Hf2VPtSi4 (Pm)

Hf2VPtSi4 was built from Hf2TiPtSi4 (Pm; itself made from TiSi by substitution) by replacing Ti by V.

How was it computed?
We optimised the atoms and lattice with plane-wave PBEsol in VASP, keeping the symmetry.

Computing times, on virtual CPUs of a shared Intel Xeon server
Method | k-points | One run
PBEsol (VASP) | 7×10×6 | 3.3 min on 2 CPUs
One run is the wall time to compute the 8-atom cell from scratch, at fixed geometry with those k-points, plus any analysis of its bands, orbitals and charges, which differs between methods.

The density of states is a broadened average over interpolated bands, and can be 20% or more from the value at the Fermi level itself.

What does the calculation predict?
Formation energy (eV/atom): PBEsol gives −0.520
Volume per atom (Å³): PBEsol gives 15.65
Density of states at E_F (states/eV per atom): PBEsol gives 0.47

It has no band gap in PBEsol, and the states at the Fermi level are mainly V d and Hf d. The machine-learned potential MACE-MPA-0 has no result, as it relaxes the crystal to another structure.

Where are the atoms?
The crystal is monoclinic (Pm). Its primitive cell in extended XYZ format, in Å:
8
Lattice="5.184 0 -0.3107 0 -3.5844 0 0.4211 0 -6.7628" pbc="T T T"
Si 4.861 -1.792 -3.001
Si 0.952 0 -3.996
Si 1.598 0 -0.578
Si 3.725 -1.792 -6.623
V 1.163 -1.792 -5.832
Hf 2.283 -1.792 -2.474
Hf 3.503 0 -4.708
Pt 4.335 0 -1.081